ScIr2Al3 (P6/mmm)

This crystal was derived from YIr2Al3 (P6/mmm) by replacing Y by Sc.

r2SCAN: meta-GGA DFT (our DFT code), gave the structure
PBEsol: plane-wave DFT (our DFT code), relaxed for itself

Computing times, on virtual CPUs of a shared AMD EPYC server
Method | k-points | One run
r2SCAN (our DFT code) | 8×8×9 | 33 s on 1 CPU
PBEsol (our DFT code) | 8×8×9 | 16 s on 1 CPU
LAK (VASP) | 8×8×9 | not given
HSE06 (our DFT code) | 7×7×7 | 47 s on 4 CPUs
HSEsol (our DFT code) | 7×7×7 | 33 s on 4 CPUs
One run is the wall time to compute the 6-atom cell from scratch, at fixed geometry with those k-points, plus any analysis of its bands, orbitals and charges, which differs between methods.

The plasma energy is the unscreened one, from the bands' slopes on the Fermi surface, which was sampled on a fine grid of its own, and not on the k-mesh. It is not the plasmon's energy, which is shifted by transitions between bands. Among metals that have been measured, Drude fits to optical data mostly come within 10% of such values for simple and noble metals. They are up to about 40% lower for transition metals and their compounds, and lower still for strongly correlated ones. The mean over directions is a root mean square, and can be far from the value in any one direction: here the values in the basal plane and along c differ by a factor of up to 1.8. Spin-orbit coupling can matter with Ir: in tests on metals with 5d elements, it lowered the plasma energy by 5% typically and 17% at most. The product ρλ of resistivity and mean free path follows from the Fermi surface alone, which was sampled on a fine grid of its own, and not on the k-mesh. It assumes one mean free path λ for all electrons, and gives neither ρ nor λ by itself. The smaller it is, the less resistivity a thin film's or wire's surfaces add. As a guide to real films it is rough: among metals that have been measured, fits to resistivity against thickness match it for some, and are larger for most, at times tenfold. The mean over directions is a harmonic one, and can be far from the value in any one direction: here the values in the basal plane and along c differ by a factor of up to 1.7. Spin-orbit coupling can matter with Ir: in tests on W and Pt, it raised ρλ by 10 to 25%.

{"space_group": "P6/mmm (No. 191)", "abc_angstrom": [5.264, 5.264, 4.054], "angles": [90, 90, 120], "sites": [["Al", "3g", 0, 0.5, 0.5], ["Sc", "1a", 0, 0, 0], ["Ir", "2c", 0.3333, 0.6667, 0]]}

Property | Method and value
Formation energy (eV/atom) | r2SCAN gives −0.851, PBEsol gives −0.745
Volume per atom (Å³) | r2SCAN gives 16.22, PBEsol gives 16.08
Drude plasma energy (mean over directions), in eV | r2SCAN gives 5.21, PBEsol gives 5.05
Resistivity times mean free path, ρλ (mean over directions), in 10⁻¹⁶ Ω m² | r2SCAN gives 11.5, PBEsol gives 11.4

It has no band gap in r2SCAN. It has none in HSE06 or HSEsol either.

At 0 K, PBEsol finds an imaginary vibration in a supercell of 72 atoms, which may only come from too few k-points, though PBEsol in the program VASP finds no imaginary vibration at the zone centre.